Crystal record: MgYZn2Ga (I-4m2)

This crystal was modelled from MgLaZn2In (I-4m2) by replacing La by Y, then replacing In by Ga.

Method
The geometry is from r2SCAN (our DFT code, 500 eV cutoff) under symmetry constraints. Values from the hybrid HSE06 (our DFT code), PBEsol (our DFT code) and the machine-learned potential PET-OMat-S follow a separate relaxation.

Computing times, on virtual CPUs of a shared AMD EPYC server
Method | k-points | One run
r2SCAN (our DFT code) | 10×10×10 | 60 s on 1 CPU
PBEsol (our DFT code) | 10×10×10 | 37 s on 1 CPU
r2SCAN+SOC (our DFT code) | 10×10×10 | 1.8 min on 1 CPU
OFR2 (VASP) | 10×10×10 | not given
HSE06 (our DFT code) | 8×8×8 | 44 s on 6 CPUs
PET-OMat-S | n/a | under 1 s on 1 CPU
One run is the wall time to compute the 5-atom cell from scratch, at fixed geometry with those k-points, plus any analysis of its bands, orbitals and charges, which differs between methods.

HSE06 tends to make a metal's bands too wide and its moments too large, so a GGA is often nearer to measurement. The density of states is a broadened average over interpolated bands, and can be 20% or more from the value at the Fermi level itself.

Properties
Property | r2SCAN | HSE06 | PBEsol | PET-OMat-S
Formation energy (eV/atom) | −0.396 | −0.364 | −0.356 | −0.339
Volume per atom (Å³) | 19.14 | 19.60 | 18.76 | 19.61
Bulk modulus (GPa) | n/a | 67 | 73 | n/a
Density of states at E_F (states/eV per atom) | 0.39 | 0.41 | 0.46 | n/a
Shear modulus (GPa) | n/a | n/a | 39 | n/a
Debye temperature from elasticity (K) | n/a | n/a | 329 | n/a
Highest phonon at Γ (cm⁻¹) | 275 | 268 | 278 | 265

It has no band gap in r2SCAN, and the states at the Fermi level are mainly Y d and Ga p. It has none in HSE06 either.

Stability
At 0 K, r2SCAN finds no imaginary vibration at the zone centre, though PET-OMat-S finds almost no stiffness against one strain.

Structure
data_MgYZn2Ga
_symmetry_space_group_name_H-M 'I-4m2'
_symmetry_Int_Tables_number 119
_cell_length_a 4.16
_cell_length_b 4.16
_cell_length_c 11.056
_cell_angle_alpha 90
_cell_angle_beta 90
_cell_angle_gamma 90
loop_
_atom_site_label
_atom_site_fract_x
_atom_site_fract_y
_atom_site_fract_z
Mg1 0.5 0 0.25
Zn1 0 0 0.3927
Ga1 0 0.5 0.25
Y1 0 0 0